Monoclinic WGeSiS6 from first principles

WGeSiS6 was built from SnGeSiO6 (P2; itself made from SiO2 by substitution) by replacing Sn by Hf, then replacing O by S, then replacing Hf by W.

VASP relaxed the cell in PBE, with PBE PAW potentials (Si, S, Ge_d, W_sv), a 500 eV cutoff, Gaussian smearing of 0.02 eV. That geometry also served for the hybrid HSE06@PBE (GPAW) and LDA (GPAW).

Computing times, on virtual CPUs of a shared server
Method | k-points | One run
PBE (VASP) | 4×3×4 | not given
LDA (GPAW) | 4×3×4 | 2 min on 2 CPUs
HSE06@PBE (GPAW) | 2×2×2 | 71 s on 2 CPUs
One run is the wall time to compute the 9-atom cell from scratch, at fixed geometry with those k-points, plus any analysis of its bands, orbitals and charges, which differs between methods.

A machine-learned potential finds that this structure, once disturbed, distorts and gains at least 146 meV per atom. Spin-orbit coupling is left out of the properties listed below, though the crystal holds W. The formation energy's elemental references include the S8 molecule.

data_WGeSiS6
_symmetry_space_group_name_H-M 'P2'
_symmetry_Int_Tables_number 3
_cell_length_a 6.249
_cell_length_b 7.356
_cell_length_c 7.001
_cell_angle_alpha 90
_cell_angle_beta 112.74
_cell_angle_gamma 90
loop_
_atom_site_label
_atom_site_fract_x
_atom_site_fract_y
_atom_site_fract_z
S1 0.4158 0.5058 0.2361
S2 0.8046 0.8385 0.1286
S3 0.1835 0.1816 0.3486
Si1 0.5 0.3132 0.5
Ge1 0 0.9699 0.5
W1 0.5 0.6652 0

Property | PBE | HSE06@PBE | LDA
Band gap (eV) | 0.36 | 0.89 | 0.30
Formation energy (eV/atom) | −0.202 | n/a | n/a
Volume per atom (Å³) | 32.98 | n/a | n/a
Harmonic-mean electron mass (m_e) | 0.653 | n/a | 0.610

In PBE the gap is direct; the valence edge is mainly S p; the conduction edge is mainly W d and S p. Local-orbital LDA in the program SIESTA has no result, as its relaxation didn't settle in 14 steps. The machine-learned potential SevenNet-l3i5 has no result, as it relaxes the crystal to another structure.